Relaxed structures: Cd2Hg2STe3

Films of Cd2Hg2STe3 with (11-20) faces were cut to different thicknesses. Each has the bulk's composition, and bare surfaces. Indices refer to the conventional cell of the ordered crystal (R3m). The in-plane lattice was held at the bulk's, and all atoms relaxed.

The (11-20) surface of Cd2Hg2STe3 (R3m), 4.5 Å film, relaxed in r2SCAN:
16
Lattice="14.9845 -0.0057 0 -1.372 7.7411 0 0 0 15.2452" pbc="T T F"
Te 0.703 1.759 6.143
Te 3.478 7.48 6.131
Te 7.664 5.361 6.176
S 11.7 3.656 6.645
Hg 3.277 1.793 7.239
Cd 6.063 7.408 7.203
Hg 10.188 5.6 7.289
Cd 14.095 3.69 7.355
Cd 13.409 7.561 7.89
Hg 10.874 1.729 7.956
Cd 6.749 3.538 8.042
Hg 2.591 5.663 8.006
S 11.014 7.527 8.6
Te 8.35 1.49 9.069
Te 4.164 3.609 9.115
Te 0.017 5.63 9.102

The (11-20) surface of Cd2Hg2STe3 (R3m), 4.5 Å film, relaxed in PBEsol:
16
Lattice="14.8554 0 0 -1.3573 7.6581 0 0 0 15.2452" pbc="T T F"
Te 0.692 1.735 6.15
Te 3.452 7.395 6.143
Te 7.602 5.326 6.182
S 11.596 3.606 6.63
Hg 3.247 1.771 7.235
Cd 6.014 7.351 7.212
Hg 10.118 5.532 7.283
Cd 13.969 3.659 7.351
Cd 13.29 7.488 7.895
Hg 10.796 1.703 7.963
Cd 6.692 3.522 8.034
Hg 2.568 5.6 8.011
S 10.917 7.435 8.615
Te 8.28 1.497 9.063
Te 4.131 3.566 9.102
Te 0.014 5.564 9.095

The (11-20) surface of Cd2Hg2STe3 (R3m), 6.7 Å film, relaxed in r2SCAN:
24
Lattice="14.9845 -0.0057 0 -1.372 7.7411 0 0 0 17.4903" pbc="T T F"
Te 0.488 1.413 6.229
Te 7.628 5.294 6.245
Te 3.402 7.252 6.179
S 11.625 3.51 6.605
Hg 3.151 1.669 6.919
Cd 6.078 7.498 6.889
Cd 14.074 3.666 6.979
Hg 10.24 5.546 7.107
Cd 14.841 0.202 8.745
Te 8.371 1.608 8.745
Hg 11.202 2.125 8.745
Te 4.151 3.553 8.745
Cd 6.964 4.101 8.745
Te 0.072 5.573 8.745
Hg 2.958 6.212 8.745
S 10.944 7.427 8.745
Hg 10.24 5.546 10.383
Cd 14.074 3.666 10.511
Hg 3.151 1.669 10.572
Cd 6.078 7.498 10.601
S 11.625 3.51 10.885
Te 7.628 5.294 11.246
Te 0.488 1.413 11.262
Te 3.402 7.252 11.312

The (11-20) surface of Cd2Hg2STe3 (R3m), 6.7 Å film, relaxed in PBEsol:
24
Lattice="14.8554 0 0 -1.3573 7.6581 0 0 0 17.4903" pbc="T T F"
Te 0.493 1.397 6.247
Te 3.372 7.162 6.204
Te 7.569 5.241 6.262
S 11.515 3.473 6.615
Hg 3.139 1.651 6.939
Cd 6.02 7.416 6.922
Cd 13.944 3.623 7.007
Hg 10.162 5.502 7.133
Cd 14.722 0.23 8.745
Te 8.299 1.607 8.745
Hg 11.1 2.107 8.745
Te 4.132 3.521 8.745
Cd 6.916 4.08 8.745
Te 0.065 5.523 8.745
Hg 2.904 6.107 8.745
S 10.859 7.367 8.745
Hg 10.162 5.502 10.357
Cd 13.944 3.623 10.483
Hg 3.139 1.651 10.551
Cd 6.02 7.416 10.569
S 11.515 3.473 10.875
Te 0.493 1.397 11.243
Te 7.569 5.241 11.228
Te 3.372 7.162 11.286

The (11-20) surface of Cd2Hg2STe3 (R3m), 9.0 Å film, relaxed in r2SCAN:
32
Lattice="14.9845 -0.0057 0 -1.372 7.7411 0 0 0 19.7355" pbc="T T F"
Te 0.523 1.521 6.091
Te 3.389 7.294 6.062
Te 7.701 5.315 6.169
S 11.582 3.626 6.666
Hg 3.152 1.659 6.998
Cd 6.014 7.379 7
Cd 14.035 3.617 7.137
Hg 10.153 5.65 7.397
Hg 11.16 1.788 8.239
Hg 2.76 5.904 8.387
Cd 14.83 0.16 8.452
Cd 6.946 3.915 8.478
Te 8.356 1.479 8.837
Te 4.156 3.476 8.847
Te -0.033 5.532 8.905
S 10.983 7.436 8.922
Te 0.653 1.662 10.831
S 11.669 3.565 10.813
Te 7.67 5.35 10.898
Te 3.47 7.346 10.889
Cd 7.632 0.045 11.258
Hg 3.446 2.034 11.349
Cd 14.144 4.03 11.283
Hg 10.474 5.659 11.497
Hg 10.839 1.779 12.339
Cd 13.349 7.488 12.599
Cd 6.7 3.509 12.735
Hg 2.466 5.529 12.738
S 10.896 7.497 13.07
Te 8.387 1.445 13.566
Te -0.163 5.392 13.644
Te 4.075 3.423 13.673

The (11-20) surface of Cd2Hg2STe3 (R3m), 9.0 Å film, relaxed in PBEsol:
32
Lattice="14.8554 0 0 -1.3573 7.6581 0 0 0 19.7355" pbc="T T F"
Te 0.506 1.48 6.127
Te 3.379 7.199 6.107
Te 7.664 5.283 6.188
S 11.481 3.549 6.715
Hg 3.119 1.62 7.002
Cd 5.985 7.31 7.033
Cd 13.913 3.565 7.183
Hg 10.118 5.569 7.41
Hg 11.018 1.837 8.434
Hg 2.751 5.869 8.449
Cd 14.698 0.163 8.488
Cd 6.87 3.904 8.46
Te 4.117 3.436 8.831
Te 8.247 1.487 8.879
Te -0.021 5.474 8.916
S 10.889 7.348 8.955
Te 0.658 1.645 10.82
S 11.567 3.519 10.781
Te 7.569 5.316 10.856
Te 3.438 7.265 10.904
Cd 14.02 3.993 11.248
Cd 7.549 0.075 11.276
Hg 3.429 2.039 11.287
Hg 10.339 5.666 11.302
Hg 10.797 1.74 12.325
Cd 13.234 7.394 12.553
Cd 6.664 3.481 12.703
Hg 2.441 5.449 12.733
S 10.803 7.378 13.021
Te 8.343 1.454 13.548
Te 4.058 3.37 13.629
Te -0.173 5.309 13.609

The (11-20) surface of Cd2Hg2STe3 (R3m), 11.2 Å film, relaxed in r2SCAN:
40
Lattice="14.9845 -0.0057 0 -1.372 7.7411 0 0 0 21.9807" pbc="T T F"
Te 0.446 1.369 6.132
Te 3.395 7.217 6.064
Te 7.711 5.278 6.182
S 11.541 3.525 6.764
Hg 3.104 1.571 6.882
Cd 6.045 7.376 6.89
Cd 14.003 3.543 7.031
Hg 10.194 5.605 7.353
Cd 6.941 3.953 8.547
Hg 2.815 5.978 8.507
Cd 14.822 0.132 8.607
Te 8.345 1.502 8.715
Te 4.139 3.456 8.664
Te -0.01 5.496 8.719
Hg 11.14 2.067 8.801
S 10.948 7.417 8.938
Cd 7.579 0.04 10.99
Te 0.568 1.552 10.99
Hg 3.371 2.007 10.99
S 11.651 3.5 10.99
Cd 14.161 4.02 10.99
Te 7.618 5.314 10.99
Hg 10.419 5.82 10.99
Te 3.426 7.287 10.99
S 10.948 7.417 13.043
Hg 11.14 2.067 13.18
Te 8.345 1.502 13.265
Te 4.139 3.456 13.316
Te -0.01 5.496 13.262
Cd 14.822 0.132 13.374
Cd 6.941 3.953 13.433
Hg 2.815 5.978 13.473
Hg 10.194 5.605 14.627
Cd 14.003 3.543 14.949
Hg 3.104 1.571 15.099
Cd 6.045 7.376 15.091
S 11.541 3.525 15.217
Te 0.446 1.369 15.848
Te 7.711 5.278 15.799
Te 3.395 7.217 15.917

The (11-20) surface of Cd2Hg2STe3 (R3m), 11.2 Å film, relaxed in PBEsol:
40
Lattice="14.8554 0 0 -1.3573 7.6581 0 0 0 21.9807" pbc="T T F"
Te 3.37 7.13 6.111
Te 0.45 1.353 6.176
Te 7.652 5.227 6.227
S 11.434 3.48 6.795
Hg 3.091 1.556 6.92
Cd 5.995 7.301 6.941
Cd 13.877 3.504 7.08
Hg 10.122 5.545 7.394
Hg 2.78 5.906 8.539
Cd 14.697 0.145 8.63
Cd 6.881 3.927 8.573
Te 8.271 1.499 8.745
Te 4.109 3.425 8.692
Te -0.012 5.439 8.747
Hg 11.043 2.043 8.832
S 10.858 7.348 8.961
Cd 7.504 0.043 10.99
Te 0.569 1.535 10.99
Hg 3.348 1.987 10.99
S 11.544 3.466 10.99
Cd 14.033 3.974 10.99
Te 7.553 5.266 10.99
Hg 10.332 5.771 10.99
Te 3.395 7.206 10.99
S 10.858 7.348 13.02
Hg 11.043 2.043 13.149
Te 8.271 1.499 13.235
Te -0.012 5.439 13.233
Te 4.109 3.425 13.289
Cd 14.697 0.145 13.351
Cd 6.881 3.927 13.407
Hg 2.78 5.906 13.442
Hg 10.122 5.545 14.586
Cd 13.877 3.504 14.901
Cd 5.995 7.301 15.039
Hg 3.091 1.556 15.061
S 11.434 3.48 15.186
Te 0.45 1.353 15.805
Te 7.652 5.227 15.754
Te 3.37 7.13 15.87
